Relaxed structures: HfSi3O8

A uniaxial stress strained HfSi3O8 along [001]. Positive strain is tensile. Indices refer to the conventional cell of the ordered crystal (C2). The atoms and the rest of the lattice relaxed, so that the only stress is the imposed one.

HfSi3O8 (C2), -1.6% uniaxial strain along [001], relaxed in PBE (VASP):
{"group": "C2", "cell": {"a": 7.541, "b": 7.689, "c": 7.482, "beta": 90.01}, "sites": [["Hf", "2b", 0, 0.7273, 0.5], ["O", "4c", 0.0723, 0.8613, 0.2923], ["O", "4c", 0.1132, 0.4003, 0.8683], ["O", "4c", 0.1395, 0.1522, 0.1085], ["O", "4c", 0.1952, 0.5858, 0.5849], ["Si", "2a", 0, 0.2742, 0], ["Si", "4c", 0.2243, 0.9996, 0.2328]]}

HfSi3O8 (C2), -0.8% uniaxial strain along [001], relaxed in PBE (VASP):
{"group": "C2", "cell": {"a": 7.544, "b": 7.68, "c": 7.543, "beta": 90.01}, "sites": [["Hf", "2b", 0, 0.7282, 0.5], ["O", "4c", 0.0739, 0.8614, 0.2939], ["O", "4c", 0.1139, 0.3998, 0.8698], ["O", "4c", 0.1385, 0.1516, 0.1088], ["O", "4c", 0.1933, 0.5865, 0.5878], ["Si", "2a", 0, 0.2737, 0], ["Si", "4c", 0.2249, 0.9997, 0.2321]]}

HfSi3O8 (C2), +0.8% uniaxial strain along [001], relaxed in PBE (VASP):
{"group": "C2", "cell": {"a": 7.548, "b": 7.659, "c": 7.665, "beta": 90.01}, "sites": [["Hf", "2b", 0, 0.7298, 0.5], ["O", "4c", 0.0771, 0.8616, 0.2971], ["O", "4c", 0.1156, 0.399, 0.873], ["O", "4c", 0.1365, 0.1505, 0.1098], ["O", "4c", 0.1897, 0.5879, 0.5935], ["Si", "2a", 0, 0.2729, 0], ["Si", "4c", 0.2261, 0.9997, 0.231]]}

HfSi3O8 (C2), +1.6% uniaxial strain along [001], relaxed in PBE (VASP):
{"group": "C2", "cell": {"a": 7.551, "b": 7.651, "c": 7.725, "beta": 90.01}, "sites": [["Hf", "2b", 0, 0.7306, 0.5], ["O", "4c", 0.0788, 0.8617, 0.2989], ["O", "4c", 0.1167, 0.3985, 0.8747], ["O", "4c", 0.1352, 0.1499, 0.1104], ["O", "4c", 0.1876, 0.5886, 0.5966], ["Si", "2a", 0, 0.2724, 0], ["Si", "4c", 0.2267, 0.9998, 0.2304]]}

HfSi3O8 (C2), +1.6% uniaxial strain along [001], other dimensions held, relaxed in PBE (VASP):
{"group": "C2", "cell": {"a": 7.549, "b": 7.667, "c": 7.725, "beta": 90.01}, "sites": [["Hf", "2b", 0, 0.7306, 0.5], ["O", "4c", 0.0789, 0.862, 0.2993], ["O", "4c", 0.1172, 0.3984, 0.8753], ["O", "4c", 0.1348, 0.1498, 0.1108], ["O", "4c", 0.187, 0.5886, 0.597], ["Si", "2a", 0, 0.2723, 0], ["Si", "4c", 0.2266, 0.9998, 0.2303]]}
